Crystal record: HfSi3C3Sn (R3m)

HfSi3C3Sn was modelled from GeSi3C3Sn (R3m; itself made from SiC by substitution) by replacing Ge by Hf.

rev-vdW-DF2: plane-wave DFT (VASP), gave the structure

Computing times, on virtual CPUs of a shared server
Method | k-points | One run
rev-vdW-DF2 (VASP) | 14×14×14 | 2 min on 8 CPUs
One run is the wall time to compute the 8-atom cell from scratch, at fixed geometry with those k-points, plus any analysis of its bands, orbitals and charges, which differs between methods.

A machine-learned potential finds that this structure, once disturbed, distorts and gains at least 142 meV per atom. The density of states is a broadened average over interpolated bands, and can be 20% or more from the value at the Fermi level itself. The formation energy's elemental references include diamond-cubic C.

The crystal is trigonal (R3m). Its primitive cell in fractional coordinates:
a, b, c = 3.122, 3.122, 13.231 Å; α, β, γ = 96.78°, 90°, 120°
C 0 0 0.9999
C 0.7299 0.4598 0.1897
C 0.2692 0.5384 0.8076
Si 0.0479 0.0958 0.1437
Si 0.5857 0.1713 0.757
Si 0.317 0.6341 0.9511
Hf 0.5142 0.0285 0.5427
Sn 0.7861 0.5721 0.3582

Property | rev-vdW-DF2
Formation energy (eV/atom) | −0.007
Volume per atom (Å³) | 13.83
Density of states at E_F (states/eV per atom) | 0.30

It has no band gap in rev-vdW-DF2.